Relaxed structures: Sn4S7Se

Biaxial strain was applied to Sn4S7Se in the (0001) plane. Positive strain is tensile. Indices refer to the conventional cell of the ordered crystal (R3m). On the cubic axes of the simpler crystal in which S and Se aren't told apart, (0001) is of the type {111}. The atoms and the rest of the lattice relaxed, so that the only stress is the imposed one.

Sn4S7Se (R3m), +1.2% biaxial strain in the (0001) plane, relaxed in PBEsol (VASP):
{"group": "R3m", "cell": {"a": 7.483, "c": 17.804}, "sites": [["S", "3a", 0, 0, 0.6238], ["S", "9b", 0.0101, 0.505, 0.1267], ["S", "9b", 0.1722, 0.3443, 0.9582], ["Se", "3a", 0, 0, 0.1185], ["Sn", "3a", 0, 0, 0.3759], ["Sn", "9b", 0.1676, 0.3351, 0.2089]]}

Sn4S7Se (R3m), +2.4% biaxial strain in the (0001) plane, relaxed in PBEsol (VASP):
{"group": "R3m", "cell": {"a": 7.572, "c": 17.708}, "sites": [["S", "3a", 0, 0, 0.6237], ["S", "9b", 0.0132, 0.5066, 0.1268], ["S", "9b", 0.1737, 0.3474, 0.9581], ["Se", "3a", 0, 0, 0.1187], ["Sn", "3a", 0, 0, 0.3759], ["Sn", "9b", 0.1677, 0.3353, 0.2089]]}

Sn4S7Se (R3m), +3.6% biaxial strain in the (0001) plane, relaxed in PBEsol (VASP):
{"group": "R3m", "cell": {"a": 7.661, "c": 17.604}, "sites": [["S", "3a", 0, 0, 0.6236], ["S", "9b", 0.0163, 0.5082, 0.1269], ["S", "9b", 0.1752, 0.3505, 0.9581], ["Se", "3a", 0, 0, 0.1188], ["Sn", "3a", 0, 0, 0.3758], ["Sn", "9b", 0.1678, 0.3355, 0.2089]]}

Sn4S7Se (R3m), +3.6% biaxial strain in the (0001) plane, other dimensions held, relaxed in PBEsol (VASP):
{"group": "R3m", "cell": {"a": 7.661, "c": 17.899}, "sites": [["S", "3a", 0, 0, 0.6223], ["S", "9b", 0.0175, 0.5088, 0.1273], ["S", "9b", 0.1758, 0.3516, 0.9577], ["Se", "3a", 0, 0, 0.1203], ["Sn", "3a", 0, 0, 0.3758], ["Sn", "9b", 0.1678, 0.3355, 0.2089]]}
